Relaxed structures: Zr3Pd12In

One point defect at a time was put into Zr3Pd12In: Zr vacancy (site 1 of 2); Zr vacancy (site 2 of 2). The perfect cell has 32 atoms. Its lattice was held, and the atoms relaxed.

A neutral Zr vacancy (site 1 of 2) in Zr3Pd12In (P4/mmm), 32-atom cell, relaxed in r2SCAN:
{"group": "I4/mmm", "cell": {"a": 5.656, "c": 31.973}, "sites": [["In", "4e", 0, 0, 0.2494], ["Pd", "4c", 0, 0.5, 0], ["Pd", "4d", 0, 0.5, 0.25], ["Pd", "8g", 0, 0.5, 0.124], ["Pd", "16m", 0.2474, 0.2474, 0.061], ["Pd", "16m", 0.2491, 0.2491, 0.3143], ["Zr", "2b", 0, 0, 0.5], ["Zr", "4e", 0, 0, 0.1251], ["Zr", "4e", 0, 0, 0.3796]]}

A neutral Zr vacancy (site 1 of 2) in Zr3Pd12In (P4/mmm), 32-atom cell, relaxed in PBEsol:
{"group": "I4/mmm", "cell": {"a": 5.614, "c": 31.742}, "sites": [["In", "4e", 0, 0, 0.2497], ["Pd", "4c", 0, 0.5, 0], ["Pd", "4d", 0, 0.5, 0.25], ["Pd", "8g", 0, 0.5, 0.1238], ["Pd", "16m", 0.2473, 0.2473, 0.0608], ["Pd", "16m", 0.2493, 0.2493, 0.3143], ["Zr", "2b", 0, 0, 0.5], ["Zr", "4e", 0, 0, 0.1247], ["Zr", "4e", 0, 0, 0.3793]]}

A neutral Zr vacancy (site 2 of 2) in Zr3Pd12In (P4/mmm), 32-atom cell, relaxed in r2SCAN:
{"group": "I4mm", "cell": {"a": 5.656, "c": 31.973}, "sites": [["In", "2a", 0, 0, 0.2549], ["In", "2a", 0, 0, 0.7503], ["Pd", "4b", 0, 0.5, 0.1242], ["Pd", "4b", 0, 0.5, 0.2507], ["Pd", "4b", 0, 0.5, 0.3759], ["Pd", "4b", 0, 0.5, 0.4993], ["Pd", "8c", 0.2467, 0.2467, 0.9367], ["Pd", "8c", 0.2467, 0.2467, 0.8152], ["Pd", "8c", 0.2482, 0.2482, 0.1866], ["Pd", "8c", 0.2492, 0.2492, 0.5616], ["Zr", "2a", 0, 0, 0.1255], ["Zr", "2a", 0, 0, 0.3738], ["Zr", "2a", 0, 0, 0.4946], ["Zr", "2a", 0, 0, 0.6272], ["Zr", "2a", 0, 0, 0.9993]]}

A neutral Zr vacancy (site 2 of 2) in Zr3Pd12In (P4/mmm), 32-atom cell, relaxed in PBEsol:
{"group": "I4mm", "cell": {"a": 5.614, "c": 31.742}, "sites": [["In", "2a", 0, 0, 0.2545], ["In", "2a", 0, 0, 0.7506], ["Pd", "4b", 0, 0.5, 0.1243], ["Pd", "4b", 0, 0.5, 0.2509], ["Pd", "4b", 0, 0.5, 0.3758], ["Pd", "4b", 0, 0.5, 0.4992], ["Pd", "8c", 0.2467, 0.2467, 0.8153], ["Pd", "8c", 0.2468, 0.2468, 0.9365], ["Pd", "8c", 0.2484, 0.2484, 0.1868], ["Pd", "8c", 0.2493, 0.2493, 0.5616], ["Zr", "2a", 0, 0, 0.1255], ["Zr", "2a", 0, 0, 0.3741], ["Zr", "2a", 0, 0, 0.495], ["Zr", "2a", 0, 0, 0.6269], ["Zr", "2a", 0, 0, 0.9991]]}
